Relaxed structures: InGa3As2Sb2

Biaxial strain was applied to InGa3As2Sb2 in the (001) plane. Positive strain is tensile. The atoms and the rest of the lattice relaxed, so that the only stress is the imposed one.

InGa3As2Sb2 (Cmm2), -1% biaxial strain in the (001) plane, relaxed in PBE (VASP):
{"group": "Cmm2", "cell": {"a": 8.51, "b": 8.55, "c": 6.163}, "sites": [["As", "4e", 0, 0.2407, 0.7422], ["Ga", "2a", 0, 0, 0.9829], ["Ga", "4c", 0.25, 0.25, 0.5161], ["In", "2b", 0, 0.5, 0.9815], ["Sb", "4d", 0.242, 0, 0.2595]]}

InGa3As2Sb2 (Cmm2), +1% biaxial strain in the (001) plane, relaxed in PBE (VASP):
{"group": "Cmm2", "cell": {"a": 8.681, "b": 8.723, "c": 6.049}, "sites": [["As", "4e", 0, 0.2409, 0.7424], ["Ga", "2a", 0, 0, 0.9827], ["Ga", "4c", 0.25, 0.25, 0.5161], ["In", "2b", 0, 0.5, 0.9818], ["Sb", "4d", 0.242, 0, 0.2593]]}

InGa3As2Sb2 (Cmm2), +2% biaxial strain in the (001) plane, relaxed in PBE (VASP):
{"group": "Cmm2", "cell": {"a": 8.767, "b": 8.809, "c": 5.991}, "sites": [["As", "4e", 0, 0.2409, 0.7424], ["Ga", "2a", 0, 0, 0.9826], ["Ga", "4c", 0.25, 0.25, 0.5162], ["In", "2b", 0, 0.5, 0.9818], ["Sb", "4d", 0.242, 0, 0.2592]]}

InGa3As2Sb2 (Cmm2), +2% biaxial strain in the (001) plane, other dimensions held, relaxed in PBE (VASP):
{"group": "Cmm2", "cell": {"a": 8.767, "b": 8.809, "c": 6.108}, "sites": [["As", "4e", 0, 0.2412, 0.7426], ["Ga", "2a", 0, 0, 0.9828], ["Ga", "4c", 0.25, 0.25, 0.5158], ["In", "2b", 0, 0.5, 0.9824], ["Sb", "4d", 0.242, 0, 0.259]]}
